Hexagonal Ca3Pt2In3 from first principles

The starting structure is a calculated one from the Alexandria database (agm002331514).

How was it computed?
Structure relaxed by r2SCAN in our DFT code. Also run on that structure: the hybrid HSE06 (our DFT code). Relaxed separately: PBEsol (our DFT code) and the machine-learned potential PET-OMat-S.

Computing times, on virtual CPUs of a shared AMD EPYC server
Method | k-points | One run
r2SCAN (our DFT code) | 6×6×9 | 64 s on 1 CPU
r2SCAN (VASP) | 6×6×9 | not given
PBEsol (our DFT code) | 6×6×9 | 43 s on 1 CPU
v2-sregTM (VASP) | 6×6×9 | not given
r2SCAN+SOC (our DFT code) | 6×6×9 | 78 s on 2 CPUs
HSE06 (our DFT code) | 6×6×9 | 49 s on 8 CPUs
HSEsol (our DFT code) | 6×6×9 | 52 s on 8 CPUs
PET-OMat-S | n/a | under 1 s on 1 CPU
One run is the wall time to compute the 8-atom cell from scratch, at fixed geometry with those k-points, plus any analysis of its bands, orbitals and charges, which differs between methods.

HSE06 tends to make a metal's bands too wide and its moments too large, so a GGA is often nearer to measurement. The density of states is a broadened average over interpolated bands, and can be 20% or more from the value at the Fermi level itself.

Where are the atoms?
Hexagonal, P-62m (No. 189), with a = 7.411 Å, c = 4.121 Å
Ca 3f (0, 0.5931, 0)
In 3g (0, 0.2501, 1/2)
Pt 2d (1/3, 2/3, 1/2)

What is known of its stability?
At 0 K, PBEsol finds no imaginary vibration at the zone centre.

What does the calculation predict?
Property | Method and value
Formation energy (eV/atom) | r2SCAN gives −0.758, PBEsol gives −0.658, PET-OMat-S gives −0.667
Volume per atom (Å³) | r2SCAN gives 24.50, PBEsol gives 23.78, PET-OMat-S gives 25.49
Bulk modulus (GPa) | PBEsol gives 54, PET-OMat-S gives 44
Density of states at E_F (states/eV per atom) | r2SCAN gives 0.53, HSE06 gives 0.46, PBEsol gives 0.56
Shear modulus (GPa) | PBEsol gives 23, PET-OMat-S gives 16
Debye temperature from elasticity (K) | PBEsol gives 204, PET-OMat-S gives 172
Highest phonon at Γ (cm⁻¹) | PBEsol gives 219, PET-OMat-S gives 199

It has no band gap in r2SCAN. It has none in HSE06 or HSEsol either.